Computed properties of Cs3NaNb4O12 (Im-3m)

This crystal was built from KNbO3 (Pm-3m) by replacing 25% of the K by Na in an ordered pattern, then replacing K by Cs.

How was it computed?
VASP relaxed the cell in HSE06, with PBE PAW potentials (O, Na_pv, Nb_sv, Cs_sv), a 520 eV cutoff, Gaussian smearing of 0.02 eV, 25% exact exchange screened at 0.2 1/Å, and energies, forces and stresses corrected to twice the k-points along each axis by r2SCAN's change. A copy was also relaxed with r2SCAN (VASP) and the machine-learned potential SevenNet-0.

Computing times, on virtual CPUs of a shared Intel Xeon server
Method | k-points | One run
HSE06 (VASP) | 3×3×3 | 13 min on 16 CPUs
r2SCAN (VASP) | 4×4×4 | 5.8 min on 1 CPU
r2SCAN+rVV10 (VASP) | 4×4×4 | 2.7 min on 6 CPUs
DD-PBE0 (VASP) | 2×2×2 | 3.1 min on 8 CPUs
SevenNet-0 | n/a | under 1 s on 1 CPU
One run is the wall time to compute the 20-atom cell from scratch, at fixed geometry with those k-points, plus any analysis of its bands, orbitals and charges, which differs between methods. One run of DD-PBE0 (VASP) leaves out the run for its permittivity. Semilocal runs correct the energies, forces and stresses of HSE06 (VASP) for a coarse k-mesh, and a single run's time leaves them out.

A machine-learned potential finds that this structure, once disturbed, distorts and gains at least 148 meV per atom. The HSE06 k-mesh is coarse, which can put its gap about 0.05 eV off.

Where are the atoms?
Cubic, Im-3m (No. 229), with a = 8.113 Å
O 24h (0, 0.246, 0.246)
Na 2a (0, 0, 0)
Cs 6b (0, 0, 1/2)
Nb 8c (1/4, 1/4, 1/4)

Nb has 6 O at 2.03 Å.

What does the calculation predict?
Property | Method and value
Band gap (eV) | HSE06 gives 2.58, r2SCAN gives 1.76
Formation energy (eV/atom) | HSE06 gives −2.384, r2SCAN gives −2.571, SevenNet-0 gives −2.266
Volume per atom (Å³) | HSE06 gives 13.35, r2SCAN gives 13.59, SevenNet-0 gives 14.08
Bulk modulus (GPa) | SevenNet-0 gives 171
Harmonic-mean electron mass (m_e) | HSE06 gives 0.408, r2SCAN gives 0.421
Shear modulus (GPa) | SevenNet-0 gives 102

In HSE06 the valence edge is mainly O p; the conduction edge is mainly Nb d.

What is known of its stability?
At 0 K, PBEsol in the program VASP finds it unstable, with imaginary vibration at the zone centre (down to 296i cm⁻¹).